Orthorhombic W3VSe6Te2 from first principles

W3VSe6Te2 was modelled from W3MoSe6Te2 (Pmm2; itself made from WSe2 by substitution) by replacing Mo by V.

Method
We optimised the atoms and lattice with plane-wave PBE+D3(BJ) in VASP, keeping the symmetry.

Computing times, on virtual CPUs of a shared server
Method | k-points | One run
PBE+D3(BJ) (VASP) | 9×3×5 | 2 min on 12 CPUs
One run is the wall time to compute the 12-atom cell from scratch, at fixed geometry with those k-points, plus any analysis of its bands, orbitals and charges, which differs between methods.

The density of states is a broadened average over interpolated bands, and can be 20% or more from the value at the Fermi level itself. The orbitals' densities at the program's own Fermi level add up to more than the PBE+D3(BJ) density of states. Two such values in three are over 10% too low, and some by half.

Properties
Formation energy (eV/atom): PBE+D3(BJ) gives −0.449
Volume per atom (Å³): PBE+D3(BJ) gives 20.69
Density of states within 0.4 eV of E_F (states/eV per atom): PBE+D3(BJ) gives 0.31

It has no band gap in PBE+D3(BJ), and the states at the Fermi level are mainly V d and W d.

Structure
The crystal is orthorhombic, Pmm2 (No. 25), with a = 3.340 Å, b = 12.849 Å, c = 5.785 Å. Its sites are Se 2g (0, 0.1316, 0.167), 2h (1/2, 0.3745, 0.328), 2g (0, 0.3746, 0.842); V 1b (0, 1/2, 0.173); Te 2h (1/2, 0.1452, 0.664); W 1c (1/2, 0, 0.323), 1a (0, 0, 0.841), 1d (1/2, 1/2, 0.663).